Relaxed structures: Li2BaNb2O7

One point defect at a time was put into Li2BaNb2O7: Nb-on-Li antisite; Li-on-Nb antisite; Nb interstitial. The perfect cell has 24 atoms. Its lattice was held, and the atoms relaxed.

Li2BaNb2O7 (I4/mmm), relaxed in PBEsol (VASP):
{"group": "I4/mmm", "cell": {"a": 3.984, "c": 17.959}, "sites": [["Ba", "2a", 0, 0, 0], ["Li", "4d", 0, 0.5, 0.25], ["Nb", "4e", 0, 0, 0.3811], ["O", "2b", 0, 0, 0.5], ["O", "4e", 0, 0, 0.2777], ["O", "8g", 0, 0.5, 0.1106]]}

A neutral Nb-on-Li antisite in Li2BaNb2O7 (I4/mmm), 24-atom cell, spin-polarized, relaxed in PBEsol (VASP):
24
Lattice="3.9844 3.9844 0 3.9844 -3.9844 0 -1.9922 -1.9922 -8.9794" pbc="T T T"
O 0.033 -3.999 -8.947
O 3.946 -3.973 -8.947
O 1.989 -0.002 -7.016
O -0.003 -1.994 -6.904
O 3.982 -1.994 -6.898
Nb 0.002 -0.001 -6.945
Nb 3.977 -0.002 -6.945
O 1.989 -3.986 -6.841
O 0.22 0.001 -4.855
O 3.758 -0.004 -4.855
Li -0.003 -1.994 -4.698
Li 3.982 -1.994 -4.684
Li 1.989 -3.986 -4.619
O 1.982 -2.08 -4.15
O 5.981 -1.908 -4.15
Nb 1.989 -0.002 -4.06
Nb 1.992 -2.034 -2.116
O 3.982 -1.994 -2.073
Nb 5.972 -1.954 -2.116
O 1.989 -0.002 -2.002
O 5.974 -0.002 -1.953
O 3.982 1.991 -2.032
Ba 3.983 -0.001 -0.01
Ba 7.965 -0.002 -0.01

A neutral Li-on-Nb antisite in Li2BaNb2O7 (I4/mmm), 24-atom cell, spin-polarized, relaxed in PBEsol (VASP):
24
Lattice="3.9844 3.9844 0 3.9844 -3.9844 0 -1.9922 -1.9922 -8.9794" pbc="T T T"
O 0 0 -8.866
O 1.98 -3.988 -7.018
O -0.003 -2.004 -7.018
O 3.988 -1.98 -7.018
O 2.004 0.003 -7.018
Nb 0 0 -6.868
Nb 3.984 0 -6.81
O 0 0 -4.974
O 3.984 0 -4.969
Li 4.008 -2.002 -4.305
Li 1.983 0.024 -4.305
Li 5.986 -0.024 -4.305
Li 3.961 2.002 -4.305
O 1.992 -1.992 -4.106
O 1.992 1.992 -4.126
Nb 1.992 -1.992 -2.241
O 3.946 -1.993 -2.071
O 1.991 -0.038 -2.071
O 5.977 0.038 -2.071
O 4.023 1.993 -2.071
Li 1.992 1.992 -1.948
Ba 0 0 -0.124
Ba 3.984 0 -0.124
O 1.992 -1.992 -0.043
